Relaxed structures: TaNbCN

Biaxial strain was applied to TaNbCN in the (0001) plane. Positive strain is tensile. The atoms and the rest of the lattice relaxed, so that the only stress is the imposed one.

TaNbCN (R3m), -1% biaxial strain in the (0001) plane, relaxed in PBEsol (VASP):
{"group": "R3m", "cell": {"a": 3.094, "c": 15.496}, "sites": [["C", "3a", 0, 0, 0.5012], ["N", "3a", 0, 0, 0.9978], ["Nb", "3a", 0, 0, 0.7564], ["Ta", "3a", 0, 0, 0.2446]]}

TaNbCN (R3m), +1% biaxial strain in the (0001) plane, relaxed in PBEsol (VASP):
{"group": "R3m", "cell": {"a": 3.156, "c": 15.252}, "sites": [["C", "3a", 0, 0, 0.5013], ["N", "3a", 0, 0, 0.9978], ["Nb", "3a", 0, 0, 0.7566], ["Ta", "3a", 0, 0, 0.2444]]}

TaNbCN (R3m), +2% biaxial strain in the (0001) plane, relaxed in PBEsol (VASP):
{"group": "R3m", "cell": {"a": 3.188, "c": 15.128}, "sites": [["C", "3a", 0, 0, 0.4987], ["N", "3a", 0, 0, 0.0022], ["Nb", "3a", 0, 0, 0.2435], ["Ta", "3a", 0, 0, 0.7557]]}

TaNbCN (R3m), +2% biaxial strain in the (0001) plane, other dimensions held, relaxed in PBEsol (VASP):
{"group": "R3m", "cell": {"a": 3.188, "c": 15.372}, "sites": [["C", "3a", 0, 0, 0.4986], ["N", "3a", 0, 0, 0.0025], ["Nb", "3a", 0, 0, 0.2429], ["Ta", "3a", 0, 0, 0.756]]}
